Relaxed structures: Ga5AlN6

In Ga5AlN6, one N atom in 18 (site 6 of 6) was replaced by C, O or As. All runs used one cell of 36 atoms, in which the atoms and the lattice relaxed.

C substituting for N (site 6 of 6) in Ga5AlN6 (P3m1), 1 in 18, relaxed in PBE (VASP):
{"group": "P31m", "cell": {"a": 5.55, "c": 15.711}, "sites": [["Al", "1a", 0, 0, 0.9995], ["Al", "2b", "1/3", "2/3", 0.0011], ["C", "1a", 0, 0, 0.7929], ["Ga", "1a", 0, 0, 0.3315], ["Ga", "1a", 0, 0, 0.6676], ["Ga", "2b", "1/3", "2/3", 0.331], ["Ga", "2b", "1/3", "2/3", 0.6671], ["Ga", "3c", 0, 0.3321, 0.8379], ["Ga", "3c", 0, 0.3328, 0.164], ["Ga", "3c", 0, 0.334, 0.4986], ["N", "1a", 0, 0, 0.1212], ["N", "1a", 0, 0, 0.4573], ["N", "2b", "1/3", "2/3", 0.1223], ["N", "2b", "1/3", "2/3", 0.4566], ["N", "2b", "1/3", "2/3", 0.7939], ["N", "3c", 0, 0.333, 0.2897], ["N", "3c", 0, 0.3354, 0.624], ["N", "3c", 0, 0.336, 0.9645]]}

O substituting for N (site 6 of 6) in Ga5AlN6 (P3m1), 1 in 18, relaxed in PBE (VASP):
{"group": "P31m", "cell": {"a": 5.568, "c": 15.735}, "sites": [["Al", "1a", 0, 0, 0.9991], ["Al", "2b", "1/3", "2/3", 0.9985], ["Ga", "1a", 0, 0, 0.3387], ["Ga", "1a", 0, 0, 0.6686], ["Ga", "2b", "1/3", "2/3", 0.3334], ["Ga", "2b", "1/3", "2/3", 0.6689], ["Ga", "3c", 0, 0.6563, 0.1619], ["Ga", "3c", 0, 0.6658, 0.502], ["Ga", "3c", 0, 0.667, 0.8355], ["N", "1a", 0, 0, 0.5422], ["N", "1a", 0, 0, 0.8785], ["N", "2b", "1/3", "2/3", 0.2063], ["N", "2b", "1/3", "2/3", 0.5427], ["N", "2b", "1/3", "2/3", 0.8781], ["N", "3c", 0, 0.6658, 0.3744], ["N", "3c", 0, 0.6669, 0.7101], ["N", "3c", 0, 0.667, 0.0364], ["O", "1a", 0, 0, 0.2061]]}

As substituting for N (site 6 of 6) in Ga5AlN6 (P3m1), 1 in 18, relaxed in PBE (VASP):
{"group": "P31m", "cell": {"a": 5.626, "c": 15.867}, "sites": [["Al", "1a", 0, 0, 0.0009], ["Al", "2b", "1/3", "2/3", 0.9925], ["As", "1a", 0, 0, 0.2062], ["Ga", "1a", 0, 0, 0.3529], ["Ga", "1a", 0, 0, 0.6682], ["Ga", "2b", "1/3", "2/3", 0.3347], ["Ga", "2b", "1/3", "2/3", 0.671], ["Ga", "3c", 0, 0.6177, 0.1559], ["Ga", "3c", 0, 0.6607, 0.5054], ["Ga", "3c", 0, 0.6695, 0.8346], ["N", "1a", 0, 0, 0.5426], ["N", "1a", 0, 0, 0.8789], ["N", "2b", "1/3", "2/3", 0.2065], ["N", "2b", "1/3", "2/3", 0.5467], ["N", "2b", "1/3", "2/3", 0.8733], ["N", "3c", 0, 0.6557, 0.0303], ["N", "3c", 0, 0.6578, 0.3807], ["N", "3c", 0, 0.6687, 0.7099]]}
